Relaxed structures: RhZnSb

In RhZnSb, one Sb atom in 8 was replaced by Si or Bi. All runs used one cell of 24 atoms, in which the atoms and the lattice relaxed.

RhZnSb (F-43m), relaxed in r2SCAN+rVV10+SOC:
{"group": "F-43m", "cell": {"a": 6.053}, "sites": [["Rh", "4a", 0, 0, 0], ["Sb", "4c", 0.25, 0.25, 0.25], ["Zn", "4d", 0.25, 0.25, 0.75]]}

RhZnSb (F-43m), relaxed in HSE06:
{"group": "F-43m", "cell": {"a": 6.069}, "sites": [["Rh", "4a", 0, 0, 0], ["Sb", "4c", 0.25, 0.25, 0.25], ["Zn", "4d", 0.25, 0.25, 0.75]]}

Si substituting for Sb in RhZnSb (F-43m), 1 in 8, relaxed in r2SCAN:
{"group": "F-43m", "cell": {"a": 12.068}, "sites": [["Rh", "16e", 0.1165, 0.1165, 0.1165], ["Rh", "16e", 0.1252, 0.1252, 0.6252], ["Sb", "4b", 0, 0, 0.5], ["Sb", "24g", 0.0019, 0.25, 0.25], ["Si", "4a", 0, 0, 0], ["Zn", "4c", 0.25, 0.25, 0.25], ["Zn", "4d", 0.25, 0.25, 0.75], ["Zn", "24f", 0, 0, 0.2494]]}

Si substituting for Sb in RhZnSb (F-43m), 1 in 8, relaxed in PBEsol:
{"group": "F-43m", "cell": {"a": 12.014}, "sites": [["Rh", "16e", 0.1166, 0.1166, 0.1166], ["Rh", "16e", 0.1253, 0.1253, 0.6253], ["Sb", "4b", 0, 0, 0.5], ["Sb", "24g", 0.0021, 0.25, 0.25], ["Si", "4a", 0, 0, 0], ["Zn", "4c", 0.25, 0.25, 0.25], ["Zn", "4d", 0.25, 0.25, 0.75], ["Zn", "24f", 0, 0, 0.2496]]}

Si substituting for Sb in RhZnSb (F-43m), 1 in 8, relaxed in r2SCAN+rVV10+SOC:
{"group": "F-43m", "cell": {"a": 12.022}, "sites": [["Rh", "16e", 0.1167, 0.1167, 0.1167], ["Rh", "16e", 0.1252, 0.1252, 0.6252], ["Sb", "4b", 0, 0, 0.5], ["Sb", "24g", 0.002, 0.25, 0.25], ["Si", "4a", 0, 0, 0], ["Zn", "4c", 0.25, 0.25, 0.25], ["Zn", "4d", 0.25, 0.25, 0.75], ["Zn", "24f", 0, 0, 0.2495]]}

Si substituting for Sb in RhZnSb (F-43m), 1 in 8, relaxed in HSE06:
{"group": "F-43m", "cell": {"a": 12.055}, "sites": [["Rh", "16e", 0.1163, 0.1163, 0.1163], ["Rh", "16e", 0.1252, 0.1252, 0.6252], ["Sb", "4b", 0, 0, 0.5], ["Sb", "24g", 0.0018, 0.25, 0.25], ["Si", "4a", 0, 0, 0], ["Zn", "4c", 0.25, 0.25, 0.25], ["Zn", "4d", 0.25, 0.25, 0.75], ["Zn", "24f", 0, 0, 0.2504]]}

Bi substituting for Sb in RhZnSb (F-43m), 1 in 8, relaxed in r2SCAN:
{"group": "F-43m", "cell": {"a": 12.197}, "sites": [["Bi", "4a", 0, 0, 0], ["Rh", "16e", 0.1248, 0.1248, 0.6248], ["Rh", "16e", 0.1288, 0.1288, 0.1288], ["Sb", "4b", 0, 0, 0.5], ["Sb", "24g", 0.0016, 0.25, 0.75], ["Zn", "4c", 0.25, 0.25, 0.25], ["Zn", "4d", 0.25, 0.25, 0.75], ["Zn", "24f", 0, 0, 0.2514]]}

Bi substituting for Sb in RhZnSb (F-43m), 1 in 8, relaxed in PBEsol:
{"group": "F-43m", "cell": {"a": 12.146}, "sites": [["Bi", "4a", 0, 0, 0], ["Rh", "16e", 0.1247, 0.1247, 0.6247], ["Rh", "16e", 0.1291, 0.1291, 0.1291], ["Sb", "4b", 0, 0, 0.5], ["Sb", "24g", 0.0018, 0.25, 0.75], ["Zn", "4c", 0.25, 0.25, 0.25], ["Zn", "4d", 0.25, 0.25, 0.75], ["Zn", "24f", 0, 0, 0.2509]]}

Bi substituting for Sb in RhZnSb (F-43m), 1 in 8, relaxed in r2SCAN+rVV10+SOC:
{"group": "F-43m", "cell": {"a": 12.147}, "sites": [["Bi", "4a", 0, 0, 0], ["Rh", "16e", 0.125, 0.125, 0.625], ["Rh", "16e", 0.1286, 0.1286, 0.1286], ["Sb", "4b", 0, 0, 0.5], ["Sb", "24g", 0.0014, 0.25, 0.75], ["Zn", "4c", 0.25, 0.25, 0.25], ["Zn", "4d", 0.25, 0.25, 0.75], ["Zn", "24f", 0, 0, 0.2518]]}

Bi substituting for Sb in RhZnSb (F-43m), 1 in 8, relaxed in HSE06:
{"group": "F-43m", "cell": {"a": 12.177}, "sites": [["Bi", "4a", 0, 0, 0], ["Rh", "16e", 0.125, 0.125, 0.625], ["Rh", "16e", 0.1286, 0.1286, 0.1286], ["Sb", "4b", 0, 0, 0.5], ["Sb", "24g", 0.0015, 0.25, 0.75], ["Zn", "4c", 0.25, 0.25, 0.25], ["Zn", "4d", 0.25, 0.25, 0.75], ["Zn", "24f", 0, 0, 0.2515]]}
